Relaxed structures: Ca6SnGeO2

The Ge and Sn atoms of Ca6SnGeO2 were arranged in different patterns on the sites that they share. All patterns used one cell of 20 atoms with 4 of these sites, and the atoms and the lattice relaxed.

Ca6SnGeO2 (I4/mmm), relaxed in PBEsol (VASP):
{"group": "I4/mmm", "cell": {"a": 6.681, "c": 9.472}, "sites": [["Ca", "4c", 0, 0.5, 0], ["Ca", "8f", 0.25, 0.25, 0.25], ["Ge", "2a", 0, 0, 0], ["O", "4d", 0, 0.5, 0.25], ["Sn", "2b", 0, 0, 0.5]]}

Ca6SnGeO2 (P4/mmm), P4/mmm order with 67% unlike pairs, relaxed in PBEsol (VASP):
{"group": "P4/mmm", "cell": {"a": 6.689, "c": 4.723}, "sites": [["Ca", "2f", 0, 0.5, 0], ["Ca", "4k", 0.2464, 0.2464, 0.5], ["Ge", "1a", 0, 0, 0], ["O", "2e", 0, 0.5, 0.5], ["Sn", "1c", 0.5, 0.5, 0]]}

Ca6SnGeO2 (P4/mmm), P4/mmm order with 33% unlike pairs, relaxed in PBEsol (VASP):
{"group": "P4/mmm", "cell": {"a": 4.721, "c": 9.479}, "sites": [["Ca", "1c", 0.5, 0.5, 0], ["Ca", "1d", 0.5, 0.5, 0.5], ["Ca", "4i", 0, 0.5, 0.2442], ["Ge", "1a", 0, 0, 0], ["O", "2h", 0.5, 0.5, 0.2469], ["Sn", "1b", 0, 0, 0.5]]}
